Relaxed structures: Ag2In2GeS6

Shear strain was applied to Ag2In2GeS6 between [010] and [001]. The strain is the decrease of the right angle between them, in hundredths of a radian. Only the atoms relaxed in the strained cells.

Ag2In2GeS6 (Cc), relaxed in PBEsol (GPAW):
{"group": "Cc", "cell": {"a": 12.185, "b": 7.146, "c": 12.137, "beta": 109.87}, "sites": [["Ag", "4a", 0.2831, 0.2185, 0.3389], ["Ag", "4a", 0.4864, 0.4046, 0.9986], ["Ge", "4a", 0.2124, 0.2637, 0.7523], ["In", "4a", 0.1447, 0.4318, 0.995], ["In", "4a", 0.4636, 0.1002, 0.6914], ["S", "4a", 0.0207, 0.26, 0.7021], ["S", "4a", 0.0939, 0.2698, 0.3819], ["S", "4a", 0.2603, 0.0117, 0.6717], ["S", "4a", 0.2887, 0.2354, 0.9447], ["S", "4a", 0.2904, 0.4924, 0.1951], ["S", "4a", 0.4731, 0.2456, 0.5086]]}

Ag2In2GeS6 (Cc), +1.12% shear strain between [010] and [001], relaxed in PBEsol (GPAW):
22
Lattice="-3.5615 2.0508 -5.7299 3.5847 2.0908 -5.7299 -0.068 -12.1365 -0.0003" pbc="T T T"
S -0.112 -6.996 -8.475
S 0.09 -0.914 -8.48
Ag 1.524 -5.05 -8.224
S -1.704 -3.809 -8.153
Ag -1.564 1.008 -8.208
S 1.696 2.29 -8.15
In -0.767 -7.598 -6.15
In 0.7 -1.519 -6.145
S -1.811 -9.853 -6.032
S 1.732 -3.778 -6.045
Ag -2.915 -3.959 -5.887
Ag 2.903 2.111 -5.883
S 1.664 -7.696 -5.491
S -1.732 -1.634 -5.494
S -1.676 -5.821 -4.65
S 1.648 0.25 -4.658
In 0.462 -4.66 -4.083
In -0.478 1.413 -4.061
Ge 1.645 -7.878 -3.296
Ge -1.698 -1.819 -3.297
S -0.093 -8.903 -2.392
S 0.051 -2.831 -2.412

Ag2In2GeS6 (Cc), +2.25% shear strain between [010] and [001], relaxed in PBEsol (GPAW):
22
Lattice="-3.5498 2.0306 -5.7299 3.5964 2.111 -5.7299 -0.1366 -12.1365 -0.0003" pbc="T T T"
S -0.141 -7.003 -8.472
S 0.097 -0.907 -8.482
Ag 1.485 -5.044 -8.232
S -1.727 -3.826 -8.154
Ag -1.565 1.004 -8.2
S 1.712 2.306 -8.148
In -0.818 -7.604 -6.153
S 1.709 -3.774 -6.051
In 0.682 -1.514 -6.142
S -1.868 -9.857 -6.025
Ag -2.938 -3.958 -5.889
Ag 2.915 2.11 -5.88
S 1.613 -7.693 -5.489
S -1.75 -1.635 -5.495
S 1.652 0.25 -4.662
S -1.709 -5.822 -4.647
In 0.436 -4.663 -4.096
In -0.468 1.414 -4.05
Ge 1.6 -7.874 -3.295
Ge -1.707 -1.823 -3.298
S -0.133 -8.904 -2.383
S 0.049 -2.829 -2.425

Ag2In2GeS6 (Cc), +3.38% shear strain between [010] and [001], relaxed in PBEsol (GPAW):
22
Lattice="-3.5381 2.0104 -5.7299 3.6081 2.1311 -5.7299 -0.2052 -12.1365 -0.0003" pbc="T T T"
S -0.172 -7.01 -8.47
S 0.104 -0.899 -8.483
Ag 1.446 -5.038 -8.24
S -1.75 -3.842 -8.156
Ag -1.565 1 -8.191
S 1.728 2.321 -8.145
In -0.87 -7.61 -6.155
S 1.687 -3.771 -6.058
In 0.665 -1.509 -6.138
S -1.924 -9.861 -6.018
Ag -2.961 -3.957 -5.891
Ag 2.927 2.11 -5.878
S 1.561 -7.69 -5.488
S -1.769 -1.636 -5.497
S 1.655 0.251 -4.665
S -1.741 -5.824 -4.644
In 0.41 -4.667 -4.109
In -0.458 1.415 -4.039
Ge 1.555 -7.87 -3.294
Ge -1.715 -1.827 -3.299
S -0.173 -8.905 -2.374
S 0.048 -2.827 -2.44
